Relaxed structures: BaBiSe3

In BaBiSe3, every Ba atom was replaced by Ca or Sr. Each began in the structure of BaBiSe3, and the atoms and the lattice relaxed within its symmetry.

BaBiSe3 (C2/m), relaxed in PBEsol (our DFT code):
{"group": "C2/m", "cell": {"a": 15.317, "b": 5.799, "c": 7.988, "beta": 111.38}, "sites": [["Ba", "4i", 0.1161, 0, 0.3269], ["Bi", "4i", 0.1567, 0.5, 0.8864], ["Se", "4i", 0.0423, 0.5, 0.1634], ["Se", "4i", 0.139, 0, 0.9295], ["Se", "4i", 0.1603, 0.5, 0.5541]]}

BaBiSe3 (C2/m), relaxed in r2SCAN (our DFT code):
{"group": "C2/m", "cell": {"a": 15.686, "b": 5.836, "c": 8.148, "beta": 111.28}, "sites": [["Ba", "4i", 0.117, 0, 0.325], ["Bi", "4i", 0.1579, 0.5, 0.8847], ["Se", "4i", 0.0386, 0.5, 0.1584], ["Se", "4i", 0.1428, 0, 0.9313], ["Se", "4i", 0.1613, 0.5, 0.5603]]}

BaBiSe3 (C2/m), relaxed in LDA (SIESTA):
{"group": "C2/m", "cell": {"a": 15.18, "b": 5.807, "c": 7.988, "beta": 111.18}, "sites": [["Ba", "4i", 0.1136, 0, 0.3297], ["Bi", "4i", 0.1565, 0.5, 0.888], ["Se", "4i", 0.0445, 0.5, 0.1675], ["Se", "4i", 0.1366, 0, 0.9317], ["Se", "4i", 0.1623, 0.5, 0.5542]]}

CaBiSe3 (C2/m), relaxed in PBEsol (our DFT code):
{"group": "C2/m", "cell": {"a": 14.583, "b": 5.552, "c": 8.204, "beta": 114.73}, "sites": [["Bi", "4i", 0.1525, 0.5, 0.8662], ["Ca", "4i", 0.1159, 0, 0.2926], ["Se", "4i", 0.0538, 0.5, 0.1642], ["Se", "4i", 0.1269, 0, 0.9328], ["Se", "4i", 0.1662, 0.5, 0.5499]]}

CaBiSe3 (C2/m), relaxed in LDA (SIESTA):
{"group": "C2/m", "cell": {"a": 14.464, "b": 5.526, "c": 8.283, "beta": 114.78}, "sites": [["Bi", "4i", 0.1509, 0.5, 0.8628], ["Ca", "4i", 0.1147, 0, 0.2938], ["Se", "4i", 0.0571, 0.5, 0.1671], ["Se", "4i", 0.1258, 0, 0.9392], ["Se", "4i", 0.1672, 0.5, 0.5487]]}

SrBiSe3 (C2/m), relaxed in PBEsol (our DFT code):
{"group": "C2/m", "cell": {"a": 14.993, "b": 5.65, "c": 8.084, "beta": 112.81}, "sites": [["Bi", "4i", 0.155, 0.5, 0.8779], ["Se", "4i", 0.0473, 0.5, 0.1636], ["Se", "4i", 0.1338, 0, 0.9334], ["Se", "4i", 0.1621, 0.5, 0.5509], ["Sr", "4i", 0.1173, 0, 0.3137]]}

SrBiSe3 (C2/m), relaxed in r2SCAN (our DFT code):
{"group": "C2/m", "cell": {"a": 15.304, "b": 5.69, "c": 8.224, "beta": 112.94}, "sites": [["Bi", "4i", 0.1557, 0.5, 0.8753], ["Se", "4i", 0.0445, 0.5, 0.1596], ["Se", "4i", 0.1372, 0, 0.9334], ["Se", "4i", 0.1629, 0.5, 0.5555], ["Sr", "4i", 0.1183, 0, 0.3109]]}

SrBiSe3 (C2/m), relaxed in LDA (SIESTA):
{"group": "C2/m", "cell": {"a": 14.831, "b": 5.642, "c": 8.141, "beta": 112.85}, "sites": [["Bi", "4i", 0.154, 0.5, 0.8761], ["Se", "4i", 0.0504, 0.5, 0.1668], ["Se", "4i", 0.1314, 0, 0.9378], ["Se", "4i", 0.1634, 0.5, 0.5502], ["Sr", "4i", 0.115, 0, 0.3151]]}

CaBiSe3 (C2/m), held on the lattice of BaBiSe3, relaxed in HSE06 (our DFT code):
{"group": "C2/m", "cell": {"a": 16.012, "b": 5.784, "c": 8.085, "beta": 110.2}, "sites": [["Bi", "4i", 0.1566, 0.5, 0.8743], ["Ca", "4i", 0.1359, 0, 0.3006], ["Se", "4i", 0.0414, 0.5, 0.1576], ["Se", "4i", 0.1546, 0, 0.9506], ["Se", "4i", 0.1717, 0.5, 0.5537]]}

CaBiSe3 (C2/m), held on the lattice of BaBiSe3, relaxed in PBEsol (our DFT code):
{"group": "C2/m", "cell": {"a": 15.318, "b": 5.799, "c": 7.987, "beta": 111.38}, "sites": [["Bi", "4i", 0.1554, 0.5, 0.8757], ["Ca", "4i", 0.126, 0, 0.2928], ["Se", "4i", 0.0466, 0.5, 0.1648], ["Se", "4i", 0.1411, 0, 0.9379], ["Se", "4i", 0.1724, 0.5, 0.5519]]}

CaBiSe3 (C2/m), held on the lattice of BaBiSe3, relaxed in r2SCAN (our DFT code):
{"group": "C2/m", "cell": {"a": 15.712, "b": 5.838, "c": 8.109, "beta": 111.07}, "sites": [["Bi", "4i", 0.1565, 0.5, 0.8741], ["Ca", "4i", 0.1295, 0, 0.2919], ["Se", "4i", 0.0435, 0.5, 0.1602], ["Se", "4i", 0.1466, 0, 0.9415], ["Se", "4i", 0.1731, 0.5, 0.5566]]}

CaBiSe3 (C2/m), held on the lattice of BaBiSe3, relaxed in LDA (SIESTA):
{"group": "C2/m", "cell": {"a": 15.161, "b": 5.806, "c": 8.011, "beta": 111.3}, "sites": [["Bi", "4i", 0.1549, 0.5, 0.8749], ["Ca", "4i", 0.1212, 0, 0.2894], ["Se", "4i", 0.0488, 0.5, 0.1691], ["Se", "4i", 0.1373, 0, 0.9383], ["Se", "4i", 0.1758, 0.5, 0.5528]]}
